Trigonal InAl4As4P from first principles

InAl4As4P was built from InAl4As4Sb (R3m; itself made from AlAs by substitution) by replacing Sb by P.

Method
r2SCAN: meta-GGA DFT (our DFT code), gave the structure
HSE06: hybrid DFT (VASP), at the r2SCAN geometry

Computing times, on virtual CPUs of a shared AMD EPYC server
Method | k-points | One run
r2SCAN (our DFT code) | 7×7×7 | 1.7 min on 1 CPU
HLE17 (VASP) | 7×7×7 | not given
HSE06 (VASP) | 4×4×4 | not given
HSEsol (VASP) | 4×4×4 | not given
One run is the wall time to compute the 10-atom cell from scratch, at fixed geometry with those k-points, plus any analysis of its bands, orbitals and charges, which differs between methods.

The formation energy's elemental references include orthorhombic P. For the thermal conductivity, force constants were fitted to randomly displaced supercells, with k-meshes of their own, for the phonons' Boltzmann equation with three-phonon, four-phonon and isotope scattering. The crystal is perfect, ordered and at its 0 K volume, and conduction and scattering by electrons are left out. With r2SCAN or PBEsol, half of about 90 measured crystals came within a fifth and nine in ten within a factor of 2, not counting the softest and most anharmonic, for which no value is given. A random alloy can conduct several times less than an ordered one, and tens of times less if its masses differ widely. A learned potential lacks long-range dipole forces, and is typically 10 to 25% from DFT.

Structure
data_InAl4As4P
_symmetry_space_group_name_H-M 'R3m'
_symmetry_Int_Tables_number 160
_cell_length_a 4.043
_cell_length_b 4.043
_cell_length_c 49.652
_cell_angle_alpha 90
_cell_angle_beta 90
_cell_angle_gamma 120
loop_
_atom_site_label
_atom_site_fract_x
_atom_site_fract_y
_atom_site_fract_z
Al1 0 0 0.9969
Al2 0 0 0.5978
Al3 0 0 0.2022
Al4 0 0 0.8029
As1 0 0 0.6474
As2 0 0 0.8525
As3 0 0 0.4536
As4 0 0 0.046
In1 0 0 0.4006
P1 0 0 0.25

Stability
At 0 K, r2SCAN finds no imaginary vibration at the zone centre.

Properties
Method | Band gap (eV) | Formation energy (eV/atom) | Volume per atom (Å³) | Mean lattice thermal conductivity at 300 K (W/(m K))
r2SCAN | 1.21 | −0.580 | 23.43 | 24.4
HSE06 | 1.52 | n/a | n/a | n/a

In r2SCAN the gap is indirect; the valence edge is mainly As p; the conduction edge is mainly Al p. PBEsol in our DFT code disagrees on the formation energy, giving −0.392 eV/atom.